Relaxed structures: SiSn

The amount of Sb in SiSn was varied, by putting it in place of one Si atom in cells of 32, 16 and 8 atoms. In each cell the atoms and the lattice relaxed.

SiSn (Pmma), relaxed in PBEsol (VASP):
{"group": "Pmma", "cell": {"a": 4.156, "b": 4.252, "c": 6.033}, "sites": [["Si", "2e", 0.25, 0, 0.8961], ["Sn", "2f", 0.25, 0.5, 0.6509]]}

Sb substituting for Si in SiSn (Pmma), 6.25% Sb, relaxed in PBEsol (VASP):
{"group": "Fmm2", "cell": {"a": 16.999, "b": 17.034, "c": 12.025}, "sites": [["Sb", "4a", 0, 0, 0.2369], ["Si", "4a", 0, 0, 0.7382], ["Si", "8b", 0.25, 0.25, 0.237], ["Si", "8c", 0, 0.2468, 0.7364], ["Si", "8d", 0.1225, 0, 0.6366], ["Si", "8d", 0.1388, 0, 0.1286], ["Si", "8d", 0.2441, 0, 0.7389], ["Si", "16e", 0.1259, 0.2496, 0.6379], ["Sn", "8c", 0, 0.1235, 0.8645], ["Sn", "8c", 0, 0.1356, 0.3729], ["Sn", "16e", 0.1264, 0.1269, 0.0112], ["Sn", "16e", 0.128, 0.1251, 0.514], ["Sn", "16e", 0.2498, 0.1257, 0.8607]]}

Sb substituting for Si in SiSn (Pmma), 12.5% Sb, relaxed in PBEsol (VASP):
16
Lattice="-8.6625 0 0 4.3313 4.2784 6.006 -4.3313 4.2784 -6.006" pbc="T T T"
Sb -9.745 4.278 -5.43
Si -5.414 4.278 -5.358
Sn -7.565 2.165 -2.11
Sn -3.263 2.165 -2.11
Sn -7.565 6.392 -2.11
Sn -3.263 6.392 -2.11
Si -7.603 4.278 -0.581
Si -3.225 4.278 -0.581
Si -5.414 4.278 0.53
Si -1.083 4.278 0.593
Sn -1.083 2.163 2.119
Sn -1.083 6.394 2.119
Sn -5.414 2.297 2.2
Sn -5.414 6.26 2.2
Si -3.429 4.278 5.316
Si 1.264 4.278 5.316

Sb substituting for Si in SiSn (Pmma), 25% Sb, relaxed in PBEsol (VASP):
8
Lattice="-4.5947 4.264 0 -4.5947 -4.264 0 4.5947 0 5.8787" pbc="T T T"
Sb -5.743 0 0.495
Si -1.149 0 0.517
Sn -1.149 -1.98 2.181
Sn -1.149 1.98 2.181
Sn -3.446 -2.132 3.79
Sn -3.446 2.132 3.79
Si -3.641 0 5.28
Si 1.343 0 5.28
